Relaxed structures: Pd4S

In Pd4S, every Pd atom was replaced by Ni, Cu or Pt. Each began in the structure of Pd4S, and the atoms and the lattice relaxed within its symmetry.

Pd4S (P-421c), relaxed in PBEsol (our DFT code):
{"group": "P-42_1c", "cell": {"a": 5.1, "c": 5.544}, "sites": [["Pd", "8e", 0.1455, 0.2671, 0.3422], ["S", "2a", 0, 0, 0]]}

Pd4S (P-421c), relaxed in r2SCAN (GPAW):
{"group": "P-42_1c", "cell": {"a": 5.158, "c": 5.653}, "sites": [["Pd", "8e", 0.1486, 0.2688, 0.344], ["S", "2a", 0, 0, 0]]}

Pt4S (P-421c), unstable to distortion according to a learned potential, relaxed in PBEsol (our DFT code):
{"group": "P-42_1c", "cell": {"a": 5.168, "c": 5.581}, "sites": [["Pt", "8e", 0.138, 0.2747, 0.3565], ["S", "2a", 0, 0, 0]]}

Ni4S (I-42m), held on the lattice of Pd4S, spin-polarized, relaxed in PBEsol (our DFT code):
{"group": "I-42m", "cell": {"a": 5.1, "c": 5.544}, "sites": [["Ni", "8i", 0.1879, 0.1879, 0.3174], ["S", "2a", 0, 0, 0]]}

Ni4S (I-42m), held on the lattice of Pd4S, spin-polarized, relaxed in r2SCAN (GPAW) (doubtful):
{"group": "I-42m", "cell": {"a": 5.157, "c": 5.655}, "sites": [["Ni", "8i", 0.184, 0.184, 0.3056], ["S", "2a", 0, 0, 0]]}
